Relaxed structures: Ca4ZrPd5

The outermost plane of Ca on both faces of a (110) film of Ca4ZrPd5 was replaced by Sr, Cd or La. The film has 40 atoms in its cell. They relaxed, at the in-plane lattice that an earlier step gave it.

A (110) film of Ca4ZrPd5, about 10 Å thick ({110} on the underlying cubic axes), relaxed in PBEsol:
40
Lattice="17.7506 0 0 0 4.7985 0 0 0 20.2428" pbc="T T F"
Ca 3.472 2.399 6.319
Ca 7.089 2.399 6.25
Ca 10.661 2.399 6.25
Ca 14.279 2.399 6.319
Zr 0 2.399 6.625
Pd 1.467 0 6.814
Pd 5.314 0 6.774
Pd 8.875 0 6.76
Pd 12.436 0 6.774
Pd 16.283 0 6.814
Pd 5.335 2.399 8.604
Pd 8.875 2.399 8.582
Pd 12.416 2.399 8.604
Pd 1.47 2.399 8.851
Pd 16.281 2.399 8.851
Zr 0 0 8.993
Ca 3.56 0 8.954
Ca 7.114 0 8.988
Ca 10.636 0 8.988
Ca 14.191 0 8.954
Zr 0 2.399 11.25
Ca 3.56 2.399 11.289
Ca 7.114 2.399 11.255
Ca 10.636 2.399 11.255
Ca 14.191 2.399 11.289
Pd 1.47 0 11.391
Pd 16.281 0 11.391
Pd 5.335 0 11.639
Pd 12.416 0 11.639
Pd 8.875 0 11.661
Pd 1.467 2.399 13.429
Pd 16.283 2.399 13.429
Pd 5.314 2.399 13.469
Pd 8.875 2.399 13.483
Pd 12.436 2.399 13.469
Zr 0 0 13.618
Ca 3.472 0 13.924
Ca 14.279 0 13.924
Ca 7.089 0 13.993
Ca 10.661 0 13.993

A (110) film of Ca4ZrPd5, about 10 Å thick ({110} on the underlying cubic axes), relaxed in r2SCAN:
40
Lattice="17.7506 0 0 0 4.7985 0 0 0 20.2428" pbc="T T F"
Ca 3.479 2.399 6.242
Ca 7.091 2.399 6.169
Ca 10.659 2.399 6.169
Ca 14.271 2.399 6.242
Zr 0 2.399 6.59
Pd 5.318 0 6.689
Pd 8.875 0 6.674
Pd 12.433 0 6.689
Pd 1.485 0 6.778
Pd 16.265 0 6.778
Pd 5.349 2.399 8.584
Pd 8.875 2.399 8.562
Pd 12.402 2.399 8.584
Pd 1.483 2.399 8.84
Pd 16.268 2.399 8.84
Ca 3.577 0 8.926
Ca 14.174 0 8.926
Zr 0 0 8.977
Ca 7.119 0 8.953
Ca 10.631 0 8.953
Zr 0 2.399 11.265
Ca 3.577 2.399 11.317
Ca 7.119 2.399 11.29
Ca 10.631 2.399 11.29
Ca 14.174 2.399 11.317
Pd 1.483 0 11.403
Pd 16.268 0 11.403
Pd 5.349 0 11.659
Pd 8.875 0 11.681
Pd 12.402 0 11.659
Pd 1.485 2.399 13.465
Pd 16.265 2.399 13.465
Pd 5.318 2.399 13.554
Pd 8.875 2.399 13.569
Pd 12.433 2.399 13.554
Zr 0 0 13.653
Ca 3.479 0 14.001
Ca 14.271 0 14.001
Ca 7.091 0 14.074
Ca 10.659 0 14.074

A (110) film of Ca4ZrPd5, about 10 Å thick ({110} on the underlying cubic axes), with Cd for the outermost Ca, relaxed in PBEsol:
40
Lattice="17.7506 0 0 0 4.7985 0 0 0 20.7435" pbc="T T F"
Zr 0 2.399 6.836
Cd 3.363 2.399 6.94
Cd 7.122 2.399 6.921
Cd 10.628 2.399 6.921
Cd 14.388 2.399 6.94
Pd 1.462 0 7.036
Pd 16.288 0 7.036
Pd 5.358 0 7.068
Pd 8.875 0 7.075
Pd 12.393 0 7.068
Pd 5.27 2.399 8.976
Pd 12.48 2.399 8.976
Ca 3.528 0 9.147
Ca 14.223 0 9.147
Pd 1.447 2.399 9.121
Pd 8.875 2.399 9.066
Pd 16.304 2.399 9.121
Zr 0 0 9.225
Ca 7.081 0 9.206
Ca 10.67 0 9.206
Zr 0 2.399 11.518
Ca 7.081 2.399 11.537
Ca 10.67 2.399 11.537
Pd 1.447 0 11.623
Pd 16.304 0 11.623
Ca 3.528 2.399 11.596
Ca 14.223 2.399 11.596
Pd 8.875 0 11.678
Pd 5.27 0 11.767
Pd 12.48 0 11.767
Pd 1.462 2.399 13.707
Pd 5.358 2.399 13.676
Pd 8.875 2.399 13.669
Pd 12.393 2.399 13.676
Pd 16.288 2.399 13.707
Cd 3.363 0 13.803
Cd 7.122 0 13.823
Cd 10.628 0 13.823
Cd 14.388 0 13.803
Zr 0 0 13.907

A (110) film of Ca4ZrPd5, about 10 Å thick ({110} on the underlying cubic axes), with Cd for the outermost Ca, relaxed in r2SCAN:
40
Lattice="17.7506 0 0 0 4.7985 0 0 0 20.7435" pbc="T T F"
Zr 0 2.399 6.801
Cd 7.132 2.399 6.845
Cd 10.618 2.399 6.845
Cd 3.384 2.399 6.869
Cd 14.366 2.399 6.869
Pd 1.478 0 6.996
Pd 5.373 0 6.984
Pd 8.875 0 6.985
Pd 12.377 0 6.984
Pd 16.273 0 6.996
Pd 5.289 2.399 8.947
Pd 12.462 2.399 8.947
Pd 8.875 2.399 9.038
Ca 3.549 0 9.12
Ca 14.202 0 9.12
Pd 1.463 2.399 9.108
Pd 16.287 2.399 9.108
Zr 0 0 9.212
Ca 7.091 0 9.174
Ca 10.659 0 9.174
Zr 0 2.399 11.532
Pd 1.463 0 11.636
Pd 16.287 0 11.636
Ca 3.549 2.399 11.623
Ca 7.091 2.399 11.57
Ca 10.659 2.399 11.57
Ca 14.202 2.399 11.623
Pd 8.875 0 11.705
Pd 5.289 0 11.796
Pd 12.462 0 11.796
Pd 1.478 2.399 13.747
Pd 16.273 2.399 13.747
Pd 5.373 2.399 13.759
Pd 8.875 2.399 13.759
Pd 12.377 2.399 13.759
Zr 0 0 13.942
Cd 3.384 0 13.874
Cd 7.132 0 13.898
Cd 10.618 0 13.898
Cd 14.366 0 13.874

A (110) film of Ca4ZrPd5, about 10 Å thick ({110} on the underlying cubic axes), with La for the outermost Ca, relaxed in PBEsol:
40
Lattice="17.7506 0 0 0 4.7985 0 0 0 20.7435" pbc="T T F"
La 7.051 2.399 6.441
La 10.7 2.399 6.441
La 3.409 2.399 6.469
La 14.342 2.399 6.469
Zr 0 2.399 6.808
Pd 5.247 0 6.867
Pd 8.875 0 6.854
Pd 12.503 0 6.867
Pd 1.487 0 7.009
Pd 16.264 0 7.009
Pd 5.299 2.399 8.73
Pd 8.875 2.399 8.734
Pd 12.452 2.399 8.73
Pd 1.444 2.399 9.012
Pd 16.307 2.399 9.012
Zr 0 0 9.243
Ca 3.519 0 9.219
Ca 7.09 0 9.21
Ca 10.66 0 9.21
Ca 14.232 0 9.219
Zr 0 2.399 11.5
Ca 3.519 2.399 11.525
Ca 7.09 2.399 11.534
Ca 10.66 2.399 11.534
Ca 14.232 2.399 11.525
Pd 1.444 0 11.731
Pd 16.307 0 11.731
Pd 5.299 0 12.014
Pd 8.875 0 12.01
Pd 12.452 0 12.014
Pd 1.487 2.399 13.734
Pd 16.264 2.399 13.734
Zr 0 0 13.935
Pd 5.247 2.399 13.877
Pd 8.875 2.399 13.889
Pd 12.503 2.399 13.877
La 3.409 0 14.275
La 7.051 0 14.302
La 10.7 0 14.302
La 14.342 0 14.275

A (110) film of Ca4ZrPd5, about 10 Å thick ({110} on the underlying cubic axes), with La for the outermost Ca, relaxed in r2SCAN:
40
Lattice="17.7506 0 0 0 4.7985 0 0 0 20.7435" pbc="T T F"
La 7.05 2.399 6.345
La 10.7 2.399 6.345
La 3.406 2.399 6.358
La 14.345 2.399 6.358
Pd 5.244 0 6.783
Pd 8.875 0 6.781
Pd 12.507 0 6.783
Zr 0 2.399 6.772
Pd 1.494 0 6.961
Pd 16.257 0 6.961
Pd 5.303 2.399 8.701
Pd 8.875 2.399 8.72
Pd 12.448 2.399 8.701
Pd 1.452 2.399 8.993
Pd 16.299 2.399 8.993
Zr 0 0 9.231
Ca 3.525 0 9.186
Ca 7.091 0 9.179
Ca 10.66 0 9.179
Ca 14.226 0 9.186
Zr 0 2.399 11.513
Ca 3.525 2.399 11.557
Ca 7.091 2.399 11.565
Ca 10.66 2.399 11.565
Ca 14.226 2.399 11.557
Pd 1.452 0 11.75
Pd 16.299 0 11.75
Pd 5.303 0 12.043
Pd 8.875 0 12.024
Pd 12.448 0 12.043
Pd 1.494 2.399 13.782
Pd 16.257 2.399 13.782
Zr 0 0 13.971
Pd 5.244 2.399 13.96
Pd 8.875 2.399 13.962
Pd 12.507 2.399 13.96
La 3.406 0 14.386
La 7.05 0 14.399
La 10.7 0 14.399
La 14.345 0 14.386
